Relaxed structures: W8Mo

Films of W8Mo with (110) faces were cut to different thicknesses. Each has the bulk's composition, and bare surfaces. The in-plane lattice was held at the bulk's, and all atoms relaxed.

The (110) surface of W8Mo (I4/mmm), 6.7 Å film, relaxed in r2SCAN:
9
Lattice="6.8987 0.0018 0 -0.7293 3.0855 0 0 0 17.4509" pbc="T T F"
W 0 0 6.566
W 4.359 1.03 6.558
W 1.81 2.057 6.558
W 2.176 0.514 8.725
Mo -0.365 1.543 8.725
W 3.994 2.573 8.725
W 0 0 10.885
W 4.359 1.03 10.893
W 1.81 2.057 10.893

The (110) surface of W8Mo (I4/mmm), 6.7 Å film, relaxed in PBEsol:
9
Lattice="6.8632 0 0 -0.7264 3.0729 0 0 0 17.4509" pbc="T T F"
W 0 0 6.576
W 4.337 1.025 6.569
W 1.8 2.048 6.569
W 2.163 0.511 8.725
Mo -0.363 1.536 8.725
W 3.974 2.562 8.725
W 0 0 10.875
W 4.337 1.025 10.882
W 1.8 2.048 10.882

The (110) surface of W8Mo (I4/mmm), 13.4 Å film, relaxed in r2SCAN:
18
Lattice="6.8987 0.0018 0 -0.7293 3.0855 0 0 0 24.1301" pbc="T T F"
W 4.358 1.03 6.547
W 1.812 2.057 6.547
W 0 0 6.561
W 2.177 0.515 8.698
Mo -0.365 1.543 8.703
W 3.993 2.573 8.698
W 0 0 10.946
W 4.357 1.03 10.946
W 1.813 2.057 10.946
W 2.177 0.515 13.184
W -0.365 1.543 13.184
W 3.992 2.573 13.184
Mo 0 0 15.427
W 4.357 1.03 15.432
W 1.812 2.057 15.432
W 2.176 0.514 17.583
W -0.365 1.543 17.569
W 3.993 2.573 17.583

The (110) surface of W8Mo (I4/mmm), 13.4 Å film, relaxed in PBEsol:
18
Lattice="6.8632 0 0 -0.7264 3.0729 0 0 0 24.1301" pbc="T T F"
W 0 0 6.588
W 4.336 1.025 6.576
W 1.801 2.048 6.576
W 2.164 0.512 8.716
Mo -0.363 1.536 8.721
W 3.972 2.561 8.716
W 0 0 10.95
W 4.334 1.024 10.95
W 1.803 2.048 10.95
W 2.166 0.512 13.18
W -0.363 1.536 13.18
W 3.971 2.561 13.18
Mo 0 0 15.409
W 4.336 1.025 15.414
W 1.801 2.048 15.414
W -0.363 1.536 17.542
W 2.164 0.512 17.554
W 3.973 2.561 17.554

The (110) surface of W8Mo (I4/mmm), 20.0 Å film, relaxed in r2SCAN:
27
Lattice="6.8987 0.0018 0 -0.7293 3.0855 0 0 0 30.8092" pbc="T T F"
W 0 0 6.537
W 4.358 1.03 6.522
W 1.812 2.057 6.522
W 2.177 0.515 8.678
Mo -0.365 1.543 8.683
W 3.993 2.573 8.678
W 0 0 10.928
W 4.357 1.03 10.927
W 1.813 2.057 10.927
W 2.178 0.515 13.166
W -0.365 1.543 13.167
W 3.992 2.573 13.166
Mo 0 0 15.405
W 4.357 1.03 15.405
W 1.812 2.057 15.405
W 2.178 0.515 17.643
W -0.365 1.543 17.642
W 3.992 2.573 17.643
W 0 0 19.882
W 4.357 1.03 19.882
W 1.813 2.057 19.882
W 2.177 0.515 22.131
Mo -0.365 1.543 22.126
W 3.993 2.573 22.131
W 0 0 24.273
W 4.358 1.03 24.287
W 1.812 2.057 24.287

The (110) surface of W8Mo (I4/mmm), 20.0 Å film, relaxed in PBEsol:
27
Lattice="6.8632 0 0 -0.7264 3.0729 0 0 0 30.8092" pbc="T T F"
W 0 0 6.58
W 4.336 1.025 6.567
W 1.801 2.048 6.567
W 2.165 0.512 8.714
Mo -0.363 1.536 8.719
W 3.972 2.561 8.714
W 0 0 10.949
W 4.334 1.025 10.948
W 1.802 2.048 10.948
W 2.166 0.512 13.177
W -0.363 1.536 13.178
W 3.971 2.561 13.177
Mo 0 0 15.405
W 4.335 1.025 15.405
W 1.802 2.048 15.405
W 2.166 0.512 17.632
W -0.363 1.536 17.631
W 3.971 2.561 17.632
W 0 0 19.86
W 4.334 1.025 19.861
W 1.802 2.048 19.861
W 2.165 0.512 22.095
Mo -0.363 1.536 22.09
W 3.972 2.561 22.095
W 0 0 24.23
W 4.336 1.025 24.242
W 1.801 2.048 24.242
